Relaxed structures: Ba4SrInAl5

In Ba4SrInAl5, one Ba atom in 12 (14-fold site) was replaced by K, Y or La. All runs used one cell of 33 atoms, in which the atoms and the lattice relaxed.

Ba4SrInAl5 (P-6m2), relaxed in r2SCAN (VASP):
{"group": "P-6m2", "cell": {"a": 6.081, "c": 11.074}, "sites": [["Al", "2h", "1/3", "2/3", 0.3251], ["Al", "3k", 0.5133, 0.0266, 0.5], ["Ba", "2g", 0, 0, 0.3279], ["Ba", "2i", "2/3", "1/3", 0.2006], ["In", "1a", 0, 0, 0], ["Sr", "1c", "1/3", "2/3", 0]]}

Ba4SrInAl5 (P-6m2), relaxed in PBEsol (VASP):
{"group": "P-6m2", "cell": {"a": 5.964, "c": 10.944}, "sites": [["Al", "2h", "1/3", "2/3", 0.3164], ["Al", "3k", 0.51, 0.0201, 0.5], ["Ba", "2g", 0, 0, 0.3278], ["Ba", "2i", "2/3", "1/3", 0.2019], ["In", "1a", 0, 0, 0], ["Sr", "1c", "1/3", "2/3", 0]]}

K substituting for Ba (14-fold site) in Ba4SrInAl5 (P-6m2), 1 in 12, relaxed in r2SCAN (VASP):
{"group": "P31m", "cell": {"a": 10.547, "c": 11.045}, "sites": [["Al", "3c", 0, 0.4855, 0.5002], ["Al", "3c", 0, 0.666, 0.6742], ["Al", "3c", 0, 0.6661, 0.3267], ["Al", "6d", 0.1534, 0.334, 0.5006], ["Ba", "1a", 0, 0, 0.6627], ["Ba", "2b", "1/3", "2/3", 0.3281], ["Ba", "2b", "1/3", "2/3", 0.6744], ["Ba", "3c", 0, 0.3268, 0.2028], ["Ba", "3c", 0, 0.3311, 0.7997], ["In", "1a", 0, 0, 0.9916], ["In", "2b", "1/3", "2/3", 0.0008], ["K", "1a", 0, 0, 0.3234], ["Sr", "3c", 0, 0.6639, 0.0004]]}

K substituting for Ba (14-fold site) in Ba4SrInAl5 (P-6m2), 1 in 12, relaxed in PBEsol (VASP):
{"group": "P31m", "cell": {"a": 10.336, "c": 10.943}, "sites": [["Al", "3c", 0, 0.3338, 0.3163], ["Al", "3c", 0, 0.3341, 0.6827], ["Al", "3c", 0, 0.5102, 0.4996], ["Al", "6d", 0.1575, 0.8232, 0.4994], ["Ba", "1a", 0, 0, 0.3356], ["Ba", "2b", "1/3", "2/3", 0.325], ["Ba", "2b", "1/3", "2/3", 0.6716], ["Ba", "3c", 0, 0.6679, 0.2026], ["Ba", "3c", 0, 0.6696, 0.7962], ["In", "1a", 0, 0, 0.009], ["In", "2b", "1/3", "2/3", 0.9986], ["K", "1a", 0, 0, 0.6775], ["Sr", "3c", 0, 0.3347, 0.9997]]}

Y substituting for Ba (14-fold site) in Ba4SrInAl5 (P-6m2), 1 in 12, relaxed in r2SCAN (VASP):
{"group": "P31m", "cell": {"a": 10.38, "c": 11.062}, "sites": [["Al", "3c", 0, 0.4916, 0.496], ["Al", "3c", 0, 0.6678, 0.6769], ["Al", "3c", 0, 0.6778, 0.3154], ["Al", "6d", 0.1512, 0.3234, 0.4971], ["Ba", "1a", 0, 0, 0.699], ["Ba", "2b", "1/3", "2/3", 0.3224], ["Ba", "2b", "1/3", "2/3", 0.6643], ["Ba", "3c", 0, 0.3349, 0.1998], ["Ba", "3c", 0, 0.3453, 0.7966], ["In", "1a", 0, 0, 0.0519], ["In", "2b", "1/3", "2/3", 0.9922], ["Sr", "3c", 0, 0.6706, 0], ["Y", "1a", 0, 0, 0.355]]}

Y substituting for Ba (14-fold site) in Ba4SrInAl5 (P-6m2), 1 in 12, relaxed in PBEsol (VASP):
{"group": "P31m", "cell": {"a": 10.228, "c": 10.887}, "sites": [["Al", "3c", 0, 0.3197, 0.6909], ["Al", "3c", 0, 0.3322, 0.3165], ["Al", "3c", 0, 0.5061, 0.5046], ["Al", "6d", 0.153, 0.8275, 0.5025], ["Ba", "1a", 0, 0, 0.3028], ["Ba", "2b", "1/3", "2/3", 0.3352], ["Ba", "2b", "1/3", "2/3", 0.6774], ["Ba", "3c", 0, 0.6558, 0.203], ["Ba", "3c", 0, 0.6617, 0.8014], ["In", "1a", 0, 0, 0.9444], ["In", "2b", "1/3", "2/3", 0.0084], ["Sr", "3c", 0, 0.3285, 0.0008], ["Y", "1a", 0, 0, 0.6437]]}

La substituting for Ba (14-fold site) in Ba4SrInAl5 (P-6m2), 1 in 12, relaxed in r2SCAN (VASP):
{"group": "P31m", "cell": {"a": 10.44, "c": 11.055}, "sites": [["Al", "3c", 0, 0.3263, 0.6805], ["Al", "3c", 0, 0.3327, 0.3239], ["Al", "3c", 0, 0.5106, 0.5027], ["Al", "6d", 0.1515, 0.8241, 0.5018], ["Ba", "1a", 0, 0, 0.3094], ["Ba", "2b", "1/3", "2/3", 0.3337], ["Ba", "2b", "1/3", "2/3", 0.6763], ["Ba", "3c", 0, 0.6582, 0.2017], ["Ba", "3c", 0, 0.6666, 0.8003], ["In", "1a", 0, 0, 0.9668], ["In", "2b", "1/3", "2/3", 0.0058], ["La", "1a", 0, 0, 0.6549], ["Sr", "3c", 0, 0.3304, 0.9997]]}

La substituting for Ba (14-fold site) in Ba4SrInAl5 (P-6m2), 1 in 12, relaxed in PBEsol (VASP):
{"group": "P31m", "cell": {"a": 10.265, "c": 10.906}, "sites": [["Al", "3c", 0, 0.3254, 0.688], ["Al", "3c", 0, 0.3326, 0.3163], ["Al", "3c", 0, 0.5077, 0.5027], ["Al", "6d", 0.154, 0.8257, 0.5017], ["Ba", "1a", 0, 0, 0.3113], ["Ba", "2b", "1/3", "2/3", 0.333], ["Ba", "2b", "1/3", "2/3", 0.6757], ["Ba", "3c", 0, 0.6592, 0.2021], ["Ba", "3c", 0, 0.664, 0.8001], ["In", "1a", 0, 0, 0.9664], ["In", "2b", "1/3", "2/3", 0.0055], ["La", "1a", 0, 0, 0.6556], ["Sr", "3c", 0, 0.3301, 0.0003]]}
